Relaxed structures: CuBiOTe

One point defect at a time was put into CuBiOTe: O vacancy; Te vacancy; Cu-on-Te antisite. The perfect cell has 32 atoms. Its lattice was held, and the atoms relaxed.

A neutral O vacancy in CuBiOTe (P4/nmm), 32-atom cell, relaxed in PBEsol:
31
Lattice="0 7.9943 0 -7.9943 0 0 3.9971 3.9971 9.5237" pbc="T T T"
O -5.952 2.012 0.023
O 0.004 3.979 0.016
Bi -1.871 8.005 1.13
Bi -5.998 4.01 1.222
Bi -2.011 4.011 1.219
Bi -5.898 7.999 1.253
Te -3.986 6.019 3.025
Te -3.985 1.96 3.051
Te -0.009 2.027 3.064
Te -0.008 6.053 3.079
Cu -4.062 3.992 4.719
Cu -5.969 5.989 4.737
Cu -0.039 4.035 4.757
Cu -2.009 6.005 4.757
Cu -3.973 7.969 4.757
Cu 0.004 8.058 4.795
Cu -5.983 9.979 4.757
Cu -1.993 9.964 4.777
Te -2.057 4.004 6.435
Te 1.969 4.005 6.45
Te -2.023 7.982 6.489
Te 2.035 7.981 6.463
Bi -0.016 6.007 8.295
Bi -4.003 9.894 8.261
Bi -0.014 9.994 8.292
Bi -4.009 5.867 8.384
O 0.017 3.992 9.498
O 1.927 6.066 9.519
O -0.021 8.014 9.519
O 1.984 9.948 9.491
O -1.998 9.991 9.519

A neutral Te vacancy in CuBiOTe (P4/nmm), 32-atom cell, relaxed in PBEsol:
{"group": "I4mm", "cell": {"a": 7.994, "c": 19.047}, "sites": [["Bi", "2a", 0, 0, 0.1864], ["Bi", "2a", 0, 0, 0.6877], ["Bi", "4b", 0, 0.5, 0.1839], ["Bi", "8c", 0.2493, 0.2493, 0.8156], ["Cu", "8d", 0, 0.2178, 0.4899], ["Cu", "8d", 0, 0.2398, 0.0019], ["O", "8d", 0, 0.2473, 0.2527], ["O", "8d", 0, 0.2495, 0.7525], ["Te", "2a", 0, 0, 0.9085], ["Te", "4b", 0, 0.5, 0.4176], ["Te", "8c", 0.2452, 0.2452, 0.5883]]}

A neutral Cu-on-Te antisite in CuBiOTe (P4/nmm), 32-atom cell, relaxed in PBEsol:
{"group": "I4mm", "cell": {"a": 7.994, "c": 19.047}, "sites": [["Bi", "2a", 0, 0, 0.1855], ["Bi", "2a", 0, 0, 0.6924], ["Bi", "4b", 0, 0.5, 0.1864], ["Bi", "8c", 0.2447, 0.2447, 0.3173], ["Cu", "2a", 0, 0, 0.4072], ["Cu", "8d", 0, 0.2288, 0.4936], ["Cu", "8d", 0, 0.2395, 0.0007], ["O", "8d", 0, 0.2487, 0.2501], ["O", "8d", 0, 0.2525, 0.7527], ["Te", "2a", 0, 0, 0.9069], ["Te", "4b", 0, 0.5, 0.4154], ["Te", "8c", 0.2461, 0.2461, 0.5867]]}
